Computed properties of In4BAs5 (Imm2)

This crystal was derived from In4GaAs5 (Imm2; itself made from GaAl4Sb5 by substitution) by replacing Ga by B.

How was it computed?
We optimised the atoms and lattice with plane-wave r2SCAN, keeping the symmetry. For comparison we relaxed it with the hybrid HSE06 and PBEsol.

Computing times, on virtual CPUs of a shared AMD EPYC server
Method | k-points | One run
r2SCAN | 7×7×7 | 3.3 min on 1 CPU
PBEsol | 7×7×7 | 2.4 min on 1 CPU
r2SCAN+SOC | 7×7×7 | 3.9 min on 6 CPUs
HSE06 | 7×7×7 | 1.8 min on 16 CPUs
One run is the wall time to compute the 10-atom cell from scratch, at fixed geometry with those k-points, plus any analysis of its bands, orbitals and charges, which differs between methods.

What does the calculation predict?
Property | r2SCAN | HSE06 | PBEsol
Band gap (eV) | 0.07 | 0.36 | 0.00
Formation energy (eV/atom) | −0.193 | −0.161 | −0.033
Volume per atom (Å³) | 25.06 | 24.96 | 24.70
Bulk modulus (GPa) | n/a | n/a | 62

The r2SCAN gap is so narrow that the bands may be crossed or inverted.

What is known of its stability?
At 0 K, r2SCAN finds no imaginary vibration at the zone centre.

Where are the atoms?
{"space_group": "Imm2 (No. 44)", "abc_angstrom": [4.112, 20.733, 5.88], "angles": [90, 90, 90], "sites": [["B", "2a", 0, 0, 0.0258], ["As", "2b", 0, 0.5, 0.3301], ["As", "4d", 0, 0.0825, 0.2266], ["As", "4d", 0, 0.3002, 0.2229], ["In", "4d", 0, 0.4107, 0.006], ["In", "4d", 0, 0.1916, 0.9915]]}